Relaxed structures: VZn8

In VZn8, a fraction x of the Zn atoms was replaced by Pt. Every composition used one cell of 9 atoms with 8 of these sites, and the atoms and the lattice relaxed.

VZn8 (I4/mmm), spin-polarized, relaxed in r2SCAN:
{"group": "I4/mmm", "cell": {"a": 8.114, "c": 3.85}, "sites": [["V", "2a", 0, 0, 0], ["Zn", "8h", 0.1688, 0.1688, 0.5], ["Zn", "8i", 0, 0.3358, 0]]}

VZn8 (I4/mmm), spin-polarized, relaxed in PBEsol:
{"group": "I4/mmm", "cell": {"a": 8.068, "c": 3.797}, "sites": [["V", "2a", 0, 0, 0], ["Zn", "8h", 0.1684, 0.1684, 0.5], ["Zn", "8i", 0, 0.334, 0]]}

VZn8 (I4/mmm), spin-polarized, relaxed in r2SCAN+rVV10:
{"group": "I4/mmm", "cell": {"a": 8.078, "c": 3.826}, "sites": [["V", "2a", 0, 0, 0], ["Zn", "8h", 0.1691, 0.1691, 0.5], ["Zn", "8i", 0, 0.3357, 0]]}

VZn8 (I4/mmm), spin-polarized, relaxed in HSE06:
{"group": "I4/mmm", "cell": {"a": 8.25, "c": 3.918}, "sites": [["V", "2a", 0, 0, 0], ["Zn", "8h", 0.1685, 0.1685, 0.5], ["Zn", "8i", 0, 0.3366, 0]]}

VZn8 (I4/mmm), spin-polarized, relaxed in HISS:
{"group": "I4/mmm", "cell": {"a": 8.225, "c": 3.909}, "sites": [["V", "2a", 0, 0, 0], ["Zn", "8h", 0.1704, 0.1704, 0.5], ["Zn", "8i", 0, 0.338, 0]]}

VZn5Pt3 (Imm2), spin-polarized, relaxed in PBEsol:
{"group": "Imm2", "cell": {"a": 3.722, "b": 8.328, "c": 8.076}, "sites": [["Pt", "2a", 0, 0, 0.6704], ["Pt", "4d", 0, 0.3366, 0.6642], ["V", "2a", 0, 0, 0.0013], ["Zn", "2a", 0, 0, 0.3344], ["Zn", "4d", 0, 0.3326, 0.3313], ["Zn", "4d", 0, 0.3326, 0.0014]]}

VZn5Pt3 (Imm2), spin-polarized, relaxed in r2SCAN+rVV10:
{"group": "Imm2", "cell": {"a": 3.726, "b": 8.38, "c": 8.089}, "sites": [["Pt", "2a", 0, 0, 0.6673], ["Pt", "4d", 0, 0.3352, 0.6667], ["V", "2a", 0, 0, 0.9994], ["Zn", "2a", 0, 0, 0.3334], ["Zn", "4d", 0, 0.3317, 0.331], ["Zn", "4d", 0, 0.3323, 0.0022]]}

VZn5Pt3 (Imm2), spin-polarized, relaxed in HSE06:
{"group": "Imm2", "cell": {"a": 3.796, "b": 8.456, "c": 8.137}, "sites": [["Pt", "2a", 0, 0, 0.6669], ["Pt", "4d", 0, 0.3347, 0.6671], ["V", "2a", 0, 0, 0.9996], ["Zn", "2a", 0, 0, 0.3307], ["Zn", "4d", 0, 0.3311, 0.3301], ["Zn", "4d", 0, 0.3323, 0.0042]]}

VZn3Pt5 (Imm2), relaxed in PBEsol:
{"group": "Imm2", "cell": {"a": 3.695, "b": 8.341, "c": 8.333}, "sites": [["Pt", "2a", 0, 0, 0.651], ["Pt", "4d", 0, 0.339, 0.3431], ["Pt", "4d", 0, 0.3392, 0.6669], ["V", "2a", 0, 0, 0.9937], ["Zn", "2a", 0, 0, 0.3293], ["Zn", "4d", 0, 0.3297, 0.003]]}

VZn3Pt5 (Imm2), relaxed in r2SCAN+rVV10 (doubtful: the cells may be in different spin or electronic states, so their differences needn't come from the stated change):
{"group": "Imm2", "cell": {"a": 3.654, "b": 8.384, "c": 8.421}, "sites": [["Pt", "2a", 0, 0, 0.6479], ["Pt", "4d", 0, 0.339, 0.3442], ["Pt", "4d", 0, 0.3393, 0.6667], ["V", "2a", 0, 0, 0.9947], ["Zn", "2a", 0, 0, 0.3299], ["Zn", "4d", 0, 0.3299, 0.0028]]}

VZn3Pt5 (Imm2), relaxed in HSE06 (doubtful: the cells may be in different spin or electronic states, so their differences needn't come from the stated change):
{"group": "Imm2", "cell": {"a": 3.534, "b": 8.457, "c": 8.779}, "sites": [["Pt", "2a", 0, 0, 0.6478], ["Pt", "4d", 0, 0.3383, 0.3476], ["Pt", "4d", 0, 0.3395, 0.662], ["V", "2a", 0, 0, 0.9965], ["Zn", "2a", 0, 0, 0.3282], ["Zn", "4d", 0, 0.3303, 0.0042]]}

VZn3Pt5 (Imm2), relaxed in HISS (doubtful: it relaxed to a cell whose proportions differ from the given one's by over 8%):
{"group": "Imm2", "cell": {"a": 3.463, "b": 8.465, "c": 8.88}, "sites": [["Pt", "2a", 0, 0, 0.6465], ["Pt", "4d", 0, 0.3373, 0.3486], ["Pt", "4d", 0, 0.3391, 0.6614], ["V", "2a", 0, 0, 0.9982], ["Zn", "2a", 0, 0, 0.3274], ["Zn", "4d", 0, 0.3306, 0.0039]]}

VZnPt7 (Imm2), relaxed in PBEsol:
{"group": "Imm2", "cell": {"a": 3.823, "b": 8.335, "c": 8.234}, "sites": [["Pt", "2a", 0, 0, 0.6699], ["Pt", "4d", 0, 0.3305, 0.9975], ["Pt", "4d", 0, 0.3383, 0.3398], ["Pt", "4d", 0, 0.3417, 0.6638], ["V", "2a", 0, 0, 0.9915], ["Zn", "2a", 0, 0, 0.3364]]}

VZnPt7 (Imm2), relaxed in r2SCAN+rVV10:
{"group": "Imm2", "cell": {"a": 3.82, "b": 8.364, "c": 8.254}, "sites": [["Pt", "2a", 0, 0, 0.6698], ["Pt", "4d", 0, 0.3309, 0.9972], ["Pt", "4d", 0, 0.3383, 0.3399], ["Pt", "4d", 0, 0.3424, 0.6639], ["V", "2a", 0, 0, 0.9911], ["Zn", "2a", 0, 0, 0.337]]}

VZnPt7 (Imm2), relaxed in HSE06:
{"group": "Imm2", "cell": {"a": 3.815, "b": 8.387, "c": 8.272}, "sites": [["Pt", "2a", 0, 0, 0.6709], ["Pt", "4d", 0, 0.3305, 0.9971], ["Pt", "4d", 0, 0.339, 0.3409], ["Pt", "4d", 0, 0.3428, 0.6635], ["V", "2a", 0, 0, 0.9885], ["Zn", "2a", 0, 0, 0.3376]]}

VZnPt7 (Imm2), relaxed in HISS:
{"group": "Imm2", "cell": {"a": 3.798, "b": 8.363, "c": 8.243}, "sites": [["Pt", "2a", 0, 0, 0.6707], ["Pt", "4d", 0, 0.3305, 0.9965], ["Pt", "4d", 0, 0.3389, 0.341], ["Pt", "4d", 0, 0.3432, 0.6637], ["V", "2a", 0, 0, 0.9888], ["Zn", "2a", 0, 0, 0.3381]]}

VPt8 (I4/mmm), relaxed in r2SCAN+rVV10:
{"group": "I4/mmm", "cell": {"a": 8.299, "c": 3.869}, "sites": [["Pt", "8h", 0.1607, 0.1607, 0.5], ["Pt", "8i", 0, 0.3281, 0], ["V", "2a", 0, 0, 0]]}

VPt8 (I4/mmm), relaxed in HSE06:
{"group": "I4/mmm", "cell": {"a": 8.313, "c": 3.855}, "sites": [["Pt", "8h", 0.1603, 0.1603, 0.5], ["Pt", "8i", 0, 0.3278, 0], ["V", "2a", 0, 0, 0]]}

VPt8 (I4/mmm), relaxed in HISS:
{"group": "I4/mmm", "cell": {"a": 8.281, "c": 3.844}, "sites": [["Pt", "8h", 0.1601, 0.1601, 0.5], ["Pt", "8i", 0, 0.3275, 0], ["V", "2a", 0, 0, 0]]}
